Computed properties of FeHg2SeTe2 (C2/m)

This crystal was modelled from SnGe2SeTe2 (Immm; itself made from GeTe by substitution) by replacing Sn by Fe, then replacing Ge by Hg.

Method
We optimised the atoms and lattice with plane-wave PBEsol in VASP, keeping the symmetry. For comparison we relaxed it with the machine-learned potential MACE-MPA-0.

Computing times, on virtual CPUs of a shared Intel Xeon server
Method | k-points | One run
PBEsol (VASP) | 6×6×5 | not given
HSE06 (VASP) | 3×3×3 | not given
MACE-MPA-0 | n/a | under 1 s on 1 CPU
PBEsol+DMFT (w2dynamics) | 6×6×6 | 15 min on 16 CPUs
One run is the wall time to compute the 12-atom cell from scratch, at fixed geometry with those k-points, plus any analysis of its bands, orbitals and charges, which differs between methods. DMFT's k-points and times are for primitive cells, which can have fewer atoms, and one run covers its bands and all the iterations of its loop.

A machine-learned potential finds that this structure, once disturbed, distorts and gains at least 6 meV per atom. The density of states is a broadened average over interpolated bands, and can be 20% or more from the value at the Fermi level itself. Bulk FeHg2SeTe2 was computed with one antiparallel order, which can lower its symmetry. At its relaxed geometry under PBEsol, the parallel order ends within 15 meV per magnetic atom, so the true order is left open. A review of the runs doubts the density of states from PBEsol (VASP), as the average over energy may be far from the value at the Fermi level itself, and can even change the other way.

Structure
data_FeHg2SeTe2
_symmetry_space_group_name_H-M 'C2/m'
_symmetry_Int_Tables_number 12
_cell_length_a 7.157
_cell_length_b 12.52
_cell_length_c 7.073
_cell_angle_alpha 90
_cell_angle_beta 113.84
_cell_angle_gamma 90
loop_
_atom_site_label
_atom_site_fract_x
_atom_site_fract_y
_atom_site_fract_z
Hg1 0 0.3462 0
Se1 0.181 0 0.7889
Fe1 0 0 0
Te1 0.2696 0.1384 0.2534
Hg2 0 0.164 0.5
Fe2 0 0.5 0.5

Stability
At 0 K, MACE-MPA-0 finds almost no stiffness against one strain. In PBEsol it is unstable against its elements.

Properties
Method | Formation energy (eV/atom) | Spin moment per atom (μB) | Volume per atom (Å³) | Density of states within 0.4 eV of E_F (states/eV per atom)
PBEsol | 0.023 | 0.03 | 24.16 | 0.75
MACE-MPA-0 | 0.028 | n/a | 26.82 | n/a

It has no band gap in PBEsol, and the states at the Fermi level are mainly Fe d. Dynamical mean-field theory (PBEsol+DMFT in w2dynamics; U = 6.6 eV and J = 0.82 eV on Fe d; a static U of 3 eV on Se p and 2 eV on Te p) describes the paramagnet at 600 K. Such results depend on U and J, and some true Mott insulators stay metals. The paramagnet is a bad metal, in which d electrons of Fe scatter too strongly to form quasiparticles, so it has no mass enhancement. It has unscreened d moments of up to 2.3 μB.